Magnetic moments of Y6Fe16Al7 (Fm-3m)

The starting structure is that of Tm6Cu16Al7 (Fm-3m), with Cu replaced by Fe, and Tm replaced by Y.

Method
VASP relaxed the atoms and the lattice in PBE, with PBE PAW potentials (Al, Fe_pv, Y_sv), a 520 eV cutoff, Gaussian smearing of 0.1 eV and 4×4×4 k-points along the computed cell's own vectors. The spins are collinear and spin–orbit coupling is left out, so no moment has an orbital part. An atom's moment is the part within a sphere round it, so the atoms' moments needn't add up to the cell's. In a test, such moments on V to Ni lay typically 0.2 to 0.4 μB from measured ordered moments.

Computing times, on virtual CPUs of a shared Intel Xeon server
Method | k-points | Work | Runs | Total CPU time
PBE (VASP) | 4×4×4 | 1 cell of 29 atoms, relaxed | 4 | 3.2 h
A total includes any relaxation, mostly from another method's geometry, and further runs for band edges, spin states, other properties or references, whose cells and meshes can differ.

The PBE formation energy is against the pure elements, each relaxed by the same method, and has no fitted corrections. In a test on known compounds, such values lay typically 0.05 eV per atom from measured enthalpies, and over 0.18 in one case of ten. It doesn't show whether the crystal is stable against other compounds.

Structure
The crystal is cubic, Fm-3m (No. 225), with a = 12.241 Å. These and the sites are of the conventional cell, and the computed one has 29 atoms.

Element | Site | Position | Spin moment in PBE (μB)
Al | 24d | 0, 1/4, 1/4 | −0.06
Al | 4a | 0, 0, 0 | −0.06
Fe | 32f | 0.1768, 0.1768, 0.3232 | 1.77
Fe | 32f | 0.1334, 0.1334, 0.1334 | 1.82
Y | 24e | 0, 0, 0.2858 | −0.28

Results
Net spin moment of the 29-atom cell: PBE gives 25.06 μB
Formation energy: PBE gives −0.226 eV/atom
Volume: PBE gives 15.81 Å³ per atom

In PBE the state given has parallel spins, and no gap or one of under 0.1 eV. Its spins started with sizes of 3 μB on Fe. The crystal was relaxed from a start with parallel spins. No other order was tried, so the true one is left open. The relaxation kept the symmetry of the atoms and their starting spins. Any distortions of under 0.02 Å were then averaged out.